ScTaO4 (P21)

This crystal was derived from YTaO4 (P21; itself made from HfO2 by substitution) by replacing Y by Sc.

How was it computed?
Our DFT code relaxed the cell in PBEsol, with our DFT code's soft PAW datasets, plane waves to 420 eV, Gaussian smearing of 0.02 eV. That geometry also served for the hybrid HSE06 (our DFT code). A copy was also relaxed with the machine-learned potential MACE-MPA-0.

Computing times, on virtual CPUs of a shared Intel Xeon (Granite Rapids) server
Method | k-points | One run
PBEsol (our DFT code) | 5×5×5 | 77 s on 1 CPU
MS2 (VASP) | 5×5×5 | not given
HSE06 (our DFT code) | 3×3×3 | 3.5 min on 1 CPU
MACE-MPA-0 | n/a | under 1 s on 1 CPU
One run is the wall time to compute the 12-atom cell from scratch, at fixed geometry with those k-points, plus any analysis of its bands, orbitals and charges, which differs between methods.

Where are the atoms?
The crystal is monoclinic (P21). Its primitive cell in POSCAR format:
ScTaO4
1.0
4.9936 0 -0.0108
0 5.05 0
-0.8703 0 5.1228
O Sc Ta
8 2 2
Direct
0.4536 0.7484 0.7475
0.5464 0.2484 0.2525
0.5618 0.2657 0.7848
0.4382 0.7657 0.2152
0.0526 0.32 0.0821
0.9474 0.82 0.9179
0.9098 0.6488 0.3977
0.0902 0.1488 0.6023
0.2757 0.4629 0.4595
0.7243 0.9629 0.5405
0.7197 0.5542 0.0451
0.2803 0.0542 0.9549

Sc has 7 O at 2.03 to 2.25 Å; Ta has 7 O at 1.95 to 2.15 Å.

What is known of its stability?
At 0 K, PBEsol finds no imaginary vibration at the zone centre.

What does the calculation predict?
Band gap (eV): PBEsol gives 3.17, HSE06 gives 4.72
Formation energy (eV/atom): PBEsol gives −3.252, MACE-MPA-0 gives −3.323
Volume per atom (Å³): PBEsol gives 10.76, MACE-MPA-0 gives 11.20
Bulk modulus (GPa): PBEsol gives 203, MACE-MPA-0 gives 203
Harmonic-mean electron mass (m_e): PBEsol gives 1.974
Shear modulus (GPa): PBEsol gives 100, MACE-MPA-0 gives 93

In PBEsol the gap is nearly direct; the valence edge is mainly O p; the conduction edge is mainly Ta d.